Relaxed structures: CuAlSe2

In CuAlSe2, a fraction x of the Se atoms was replaced by S. Every composition used one cell of 12 atoms with 6 of these sites, and the atoms and the lattice relaxed.

CuAlSe2 (P3m1), relaxed in LDA (VASP):
{"group": "P3m1", "cell": {"a": 3.898, "c": 6.39}, "sites": [["Al", "1c", "2/3", "1/3", 0.451], ["Cu", "1a", 0, 0, 0.9972], ["Se", "1a", 0, 0, 0.6188], ["Se", "1c", "2/3", "1/3", 0.0905]]}

CuAlSe2 (P3m1), relaxed in MS-B86bl (VASP):
{"group": "P3m1", "cell": {"a": 3.97, "c": 6.513}, "sites": [["Al", "1c", "2/3", "1/3", 0.5513], ["Cu", "1a", 0, 0, 0.9964], ["Se", "1a", 0, 0, 0.3874], ["Se", "1c", "2/3", "1/3", 0.9075]]}

CuAlSe2 (P3m1), relaxed in HSEsol (our DFT code):
{"group": "P3m1", "cell": {"a": 3.926, "c": 6.441}, "sites": [["Al", "1c", "2/3", "1/3", 0.4503], ["Cu", "1a", 0, 0, 0.9985], ["Se", "1a", 0, 0, 0.6127], ["Se", "1c", "2/3", "1/3", 0.096]]}

Cu3Al3Se4S2 (Cm), relaxed in PBEsol (our DFT code):
{"group": "Cm", "cell": {"a": 6.673, "b": 11.569, "c": 6.325, "beta": 90.06}, "sites": [["Al", "2a", 0.3257, 0, 0.4429], ["Al", "4b", 0.3389, 0.3379, 0.4546], ["Cu", "2a", 0.0146, 0, 0.9653], ["Cu", "4b", 0.4909, 0.1583, 0.0133], ["S", "2a", 0.005, 0, 0.6066], ["S", "2a", 0.3248, 0, 0.0976], ["Se", "4b", 0.3359, 0.3362, 0.0901], ["Se", "4b", 0.4992, 0.1648, 0.622]]}

Cu3Al3Se4S2 (Cm), relaxed in HSE06 (our DFT code):
{"group": "Cm", "cell": {"a": 6.741, "b": 11.688, "c": 6.408, "beta": 90.1}, "sites": [["Al", "2a", 0.325, 0, 0.444], ["Al", "4b", 0.3386, 0.3379, 0.4527], ["Cu", "2a", 0.0145, 0, 0.9697], ["Cu", "4b", 0.4915, 0.1586, 0.0148], ["S", "2a", 0.0039, 0, 0.5991], ["S", "2a", 0.3257, 0, 0.1065], ["Se", "4b", 0.3361, 0.336, 0.096], ["Se", "4b", 0.4992, 0.1651, 0.613]]}

Cu3Al3Se4S2 (Cm), relaxed in LDA (CP2K):
{"group": "Cm", "cell": {"a": 6.624, "b": 11.483, "c": 6.293, "beta": 90.04}, "sites": [["Al", "2a", 0.3257, 0, 0.4424], ["Al", "4b", 0.339, 0.3379, 0.455], ["Cu", "2a", 0.0147, 0, 0.9664], ["Cu", "4b", 0.4908, 0.1584, 0.0112], ["S", "2a", 0.0053, 0, 0.6073], ["S", "2a", 0.325, 0, 0.098], ["Se", "4b", 0.3358, 0.3362, 0.0913], ["Se", "4b", 0.499, 0.1647, 0.6217]]}

CuAlSeS (Cm), relaxed in PBEsol (our DFT code):
{"group": "Cm", "cell": {"a": 6.616, "b": 11.45, "c": 6.271, "beta": 90.03}, "sites": [["Al", "2a", 0.1735, 0.5, 0.5516], ["Al", "4b", 0.1607, 0.1711, 0.5396], ["Cu", "2a", 0.352, 0, 0.9777], ["Cu", "4b", 0.3264, 0.3413, 0.0282], ["S", "2a", 0.176, 0.5, 0.8994], ["S", "4b", 0.3299, 0.3353, 0.3891], ["Se", "2a", 0.3357, 0, 0.372], ["Se", "4b", 0.1643, 0.1695, 0.9065]]}

CuAlSeS (Cm), relaxed in LDA (VASP):
{"group": "Cm", "cell": {"a": 6.564, "b": 11.359, "c": 6.227, "beta": 90.03}, "sites": [["Al", "2a", 0.1737, 0.5, 0.5516], ["Al", "4b", 0.1603, 0.1713, 0.5391], ["Cu", "2a", 0.352, 0, 0.9818], ["Cu", "4b", 0.3268, 0.3411, 0.0276], ["S", "2a", 0.1757, 0.5, 0.9], ["S", "4b", 0.3297, 0.3354, 0.3878], ["Se", "2a", 0.3357, 0, 0.3717], ["Se", "4b", 0.1647, 0.1693, 0.9068]]}

CuAlSeS (Cm), relaxed in MS-B86bl (VASP):
{"group": "Cm", "cell": {"a": 6.68, "b": 11.584, "c": 6.331, "beta": 90.04}, "sites": [["Al", "2a", 0.172, 0.5, 0.5525], ["Al", "4b", 0.1598, 0.171, 0.5414], ["Cu", "2a", 0.3517, 0, 0.9701], ["Cu", "4b", 0.3282, 0.3406, 0.0244], ["S", "2a", 0.1775, 0.5, 0.8968], ["S", "4b", 0.3288, 0.3352, 0.3943], ["Se", "2a", 0.3341, 0, 0.3766], ["Se", "4b", 0.1655, 0.1696, 0.9055]]}

CuAlSeS (Cm), relaxed in r2SCAN+SOC (our DFT code):
{"group": "Cm", "cell": {"a": 6.647, "b": 11.499, "c": 6.313, "beta": 90.06}, "sites": [["Al", "2a", 0.4918, 0.5, 0.4497], ["Al", "4b", 0.0055, 0.3287, 0.4604], ["Cu", "2a", 0.3151, 0, 0.0178], ["Cu", "4b", 0.341, 0.3415, 0.9715], ["S", "2a", 0.492, 0.5, 0.1062], ["S", "4b", 0.336, 0.3352, 0.6082], ["Se", "2a", 0.3306, 0, 0.6226], ["Se", "4b", 0.0028, 0.3306, 0.0981]]}

CuAlSeS (Cm), relaxed in HSEsol (our DFT code):
{"group": "Cm", "cell": {"a": 6.617, "b": 11.449, "c": 6.274, "beta": 90.07}, "sites": [["Al", "2a", 0.4919, 0.5, 0.4495], ["Al", "4b", 0.0054, 0.3288, 0.4596], ["Cu", "2a", 0.3161, 0, 0.0185], ["Cu", "4b", 0.3405, 0.341, 0.9743], ["S", "2a", 0.4922, 0.5, 0.1064], ["S", "4b", 0.3359, 0.3351, 0.6068], ["Se", "2a", 0.3308, 0, 0.6216], ["Se", "4b", 0.0027, 0.3307, 0.0975]]}

CuAlSeS (Cm), relaxed in HSE06 (our DFT code):
{"group": "Cm", "cell": {"a": 6.681, "b": 11.56, "c": 6.347, "beta": 90.07}, "sites": [["Al", "2a", 0.1748, 0.5, 0.5507], ["Al", "4b", 0.1613, 0.1713, 0.5416], ["Cu", "2a", 0.3507, 0, 0.979], ["Cu", "4b", 0.3261, 0.3411, 0.0244], ["S", "2a", 0.1745, 0.5, 0.8907], ["S", "4b", 0.3309, 0.335, 0.3961], ["Se", "2a", 0.3356, 0, 0.3814], ["Se", "4b", 0.164, 0.1694, 0.9008]]}

Cu3Al3SeS5 (P31m), relaxed in r2SCAN (our DFT code):
{"group": "P31m", "cell": {"a": 6.523, "c": 6.198}, "sites": [["Al", "1a", 0, 0, 0.5342], ["Al", "2b", "1/3", "2/3", 0.5457], ["Cu", "3c", 0, 0.3507, 0.0163], ["S", "2b", "1/3", "2/3", 0.8944], ["S", "3c", 0, 0.3372, 0.3876], ["Se", "1a", 0, 0, 0.9015]]}

Cu3Al3SeS5 (P31m), relaxed in HSE06 (our DFT code):
{"group": "P31m", "cell": {"a": 6.56, "c": 6.232}, "sites": [["Al", "1a", 0, 0, 0.5366], ["Al", "2b", "1/3", "2/3", 0.5466], ["Cu", "3c", 0, 0.3499, 0.0122], ["S", "2b", "1/3", "2/3", 0.892], ["S", "3c", 0, 0.3368, 0.392], ["Se", "1a", 0, 0, 0.9011]]}

Cu3Al3SeS5 (P31m), relaxed in LDA (CP2K):
{"group": "P31m", "cell": {"a": 6.435, "c": 6.126}, "sites": [["Al", "1a", 0, 0, 0.5337], ["Al", "2b", "1/3", "2/3", 0.5471], ["Cu", "3c", 0, 0.3503, 0.0152], ["S", "2b", "1/3", "2/3", 0.8991], ["S", "3c", 0, 0.3378, 0.3837], ["Se", "1a", 0, 0, 0.9046]]}

CuAlS2 (P3m1), relaxed in r2SCAN (our DFT code):
{"group": "P3m1", "cell": {"a": 3.733, "c": 6.141}, "sites": [["Al", "1c", "2/3", "1/3", 0.4536], ["Cu", "1a", 0, 0, 0.9899], ["S", "1a", 0, 0, 0.6116], ["S", "1c", "2/3", "1/3", 0.1023]]}

CuAlS2 (P3m1), relaxed in PBEsol (our DFT code):
{"group": "P3m1", "cell": {"a": 3.715, "c": 6.102}, "sites": [["Al", "1c", "2/3", "1/3", 0.547], ["Cu", "1a", 0, 0, 0.0088], ["S", "1a", 0, 0, 0.3842], ["S", "1c", "2/3", "1/3", 0.9025]]}

CuAlS2 (P3m1), relaxed in LDA (VASP):
{"group": "P3m1", "cell": {"a": 3.686, "c": 6.059}, "sites": [["Al", "1c", "2/3", "1/3", 0.4533], ["Cu", "1a", 0, 0, 0.9906], ["S", "1a", 0, 0, 0.6166], ["S", "1c", "2/3", "1/3", 0.097]]}

CuAlS2 (P3m1), relaxed in HSEsol (our DFT code):
{"group": "P3m1", "cell": {"a": 3.721, "c": 6.108}, "sites": [["Al", "1c", "2/3", "1/3", 0.4532], ["Cu", "1a", 0, 0, 0.992], ["S", "1a", 0, 0, 0.6103], ["S", "1c", "2/3", "1/3", 0.102]]}

CuAlS2 (P3m1), relaxed in HSE06 (our DFT code):
{"group": "P3m1", "cell": {"a": 3.757, "c": 6.178}, "sites": [["Al", "1c", "2/3", "1/3", 0.5476], ["Cu", "1a", 0, 0, 0.0061], ["S", "1a", 0, 0, 0.3929], ["S", "1c", "2/3", "1/3", 0.8958]]}
